Relaxed structures: SnGeO4

In SnGeO4, a fraction x of the Ge atoms was replaced by Si. Every composition used one cell of 12 atoms with 2 of these sites, and the atoms and the lattice relaxed.

SnGeO4 (I41md), relaxed in LDA (Quantum ESPRESSO):
{"group": "I4_1md", "cell": {"a": 6.462, "c": 6.065}, "sites": [["Ge", "4a", 0, 0, 0.4978], ["O", "8b", 0, 0.1901, 0.2676], ["O", "8b", 0, 0.1949, 0.7334], ["Sn", "4a", 0, 0, 0.0003]]}

Sn2SiGeO8 (Imm2), relaxed in LDA (Quantum ESPRESSO):
{"group": "Imm2", "cell": {"a": 6.375, "b": 6.406, "c": 5.968}, "sites": [["Ge", "2a", 0, 0, 0.5022], ["O", "4c", 0.185, 0.5, 0.4698], ["O", "4c", 0.1888, 0.5, 0.029], ["O", "4d", 0, 0.1919, 0.7322], ["O", "4d", 0, 0.1998, 0.2662], ["Si", "2b", 0, 0.5, 0.2532], ["Sn", "2a", 0, 0, 0.0002], ["Sn", "2b", 0, 0.5, 0.7499]]}
